Relaxed structures: Pd2AuZn6

In Pd2AuZn6, every Au atom was replaced by Cu, Ag or Cd. Each began in the structure of Pd2AuZn6, and the atoms and the lattice relaxed within its symmetry.

Pd2AuZn6 (P-62m), relaxed in PBEsol (our DFT code):
{"group": "P-62m", "cell": {"a": 7.352, "c": 2.779}, "sites": [["Au", "1b", 0, 0, 0.5], ["Pd", "2c", "1/3", "2/3", 0], ["Zn", "3f", 0, 0.3068, 0], ["Zn", "3g", 0, 0.625, 0.5]]}

Pd2AuZn6 (P-62m), relaxed in rev-vdW-DF2 (VASP):
{"group": "P-62m", "cell": {"a": 7.43, "c": 2.82}, "sites": [["Au", "1b", 0, 0, 0.5], ["Pd", "2c", "1/3", "2/3", 0], ["Zn", "3f", 0, 0.3061, 0], ["Zn", "3g", 0, 0.6239, 0.5]]}

Pd2AuZn6 (P-62m), relaxed in vdW-DF3-opt2 (Quantum ESPRESSO):
{"group": "P-62m", "cell": {"a": 7.391, "c": 2.806}, "sites": [["Au", "1b", 0, 0, 0.5], ["Pd", "2c", "1/3", "2/3", 0], ["Zn", "3f", 0, 0.3064, 0], ["Zn", "3g", 0, 0.6244, 0.5]]}

Pd2AuZn6 (P-62m), relaxed in r2SCAN+SOC (our DFT code):
{"group": "P-62m", "cell": {"a": 7.377, "c": 2.8}, "sites": [["Au", "1b", 0, 0, 0.5], ["Pd", "2c", "1/3", "2/3", 0], ["Zn", "3f", 0, 0.3063, 0], ["Zn", "3g", 0, 0.625, 0.5]]}

Pd2CuZn6 (P-62m), relaxed in PBEsol (our DFT code):
{"group": "P-62m", "cell": {"a": 7.247, "c": 2.7}, "sites": [["Cu", "1b", 0, 0, 0.5], ["Pd", "2c", "1/3", "2/3", 0], ["Zn", "3f", 0, 0.2938, 0], ["Zn", "3g", 0, 0.635, 0.5]]}

Pd2CuZn6 (P-62m), relaxed in rev-vdW-DF2 (VASP):
{"group": "P-62m", "cell": {"a": 7.334, "c": 2.736}, "sites": [["Cu", "1b", 0, 0, 0.5], ["Pd", "2c", "1/3", "2/3", 0], ["Zn", "3f", 0, 0.2933, 0], ["Zn", "3g", 0, 0.6331, 0.5]]}

Pd2CuZn6 (P-62m), relaxed in vdW-DF3-opt2 (Quantum ESPRESSO):
{"group": "P-62m", "cell": {"a": 7.285, "c": 2.721}, "sites": [["Cu", "1b", 0, 0, 0.5], ["Pd", "2c", "1/3", "2/3", 0], ["Zn", "3f", 0, 0.2929, 0], ["Zn", "3g", 0, 0.6342, 0.5]]}

Pd2CuZn6 (P-62m), relaxed in r2SCAN+SOC (our DFT code):
{"group": "P-62m", "cell": {"a": 7.281, "c": 2.712}, "sites": [["Cu", "1b", 0, 0, 0.5], ["Pd", "2c", "1/3", "2/3", 0], ["Zn", "3f", 0, 0.2943, 0], ["Zn", "3g", 0, 0.6361, 0.5]]}

Pd2AgZn6 (P-62m), relaxed in rev-vdW-DF2 (VASP):
{"group": "P-62m", "cell": {"a": 7.46, "c": 2.781}, "sites": [["Ag", "1b", 0, 0, 0.5], ["Pd", "2c", "1/3", "2/3", 0], ["Zn", "3f", 0, 0.3074, 0], ["Zn", "3g", 0, 0.6269, 0.5]]}

Pd2AgZn6 (P-62m), relaxed in vdW-DF3-opt2 (Quantum ESPRESSO):
{"group": "P-62m", "cell": {"a": 7.42, "c": 2.767}, "sites": [["Ag", "1b", 0, 0, 0.5], ["Pd", "2c", "1/3", "2/3", 0], ["Zn", "3f", 0, 0.3075, 0], ["Zn", "3g", 0, 0.6271, 0.5]]}

Pd2AgZn6 (P-62m), relaxed in r2SCAN+SOC (our DFT code):
{"group": "P-62m", "cell": {"a": 7.413, "c": 2.759}, "sites": [["Ag", "1b", 0, 0, 0.5], ["Pd", "2c", "1/3", "2/3", 0], ["Zn", "3f", 0, 0.3088, 0], ["Zn", "3g", 0, 0.6286, 0.5]]}

Pd2CdZn6 (P-62m), relaxed in PBEsol (our DFT code):
{"group": "P-62m", "cell": {"a": 7.484, "c": 2.748}, "sites": [["Cd", "1b", 0, 0, 0.5], ["Pd", "2c", "1/3", "2/3", 0], ["Zn", "3f", 0, 0.3161, 0], ["Zn", "3g", 0, 0.6217, 0.5]]}

Pd2CdZn6 (P-62m), relaxed in rev-vdW-DF2 (VASP):
{"group": "P-62m", "cell": {"a": 7.579, "c": 2.787}, "sites": [["Cd", "1b", 0, 0, 0.5], ["Pd", "2c", "1/3", "2/3", 0], ["Zn", "3f", 0, 0.3164, 0], ["Zn", "3g", 0, 0.6205, 0.5]]}

Pd2CdZn6 (P-62m), relaxed in vdW-DF3-opt2 (Quantum ESPRESSO):
{"group": "P-62m", "cell": {"a": 7.529, "c": 2.772}, "sites": [["Cd", "1b", 0, 0, 0.5], ["Pd", "2c", "1/3", "2/3", 0], ["Zn", "3f", 0, 0.316, 0], ["Zn", "3g", 0, 0.6208, 0.5]]}

Pd2CdZn6 (P-62m), relaxed in r2SCAN+SOC (our DFT code):
{"group": "P-62m", "cell": {"a": 7.529, "c": 2.76}, "sites": [["Cd", "1b", 0, 0, 0.5], ["Pd", "2c", "1/3", "2/3", 0], ["Zn", "3f", 0, 0.3174, 0], ["Zn", "3g", 0, 0.6222, 0.5]]}
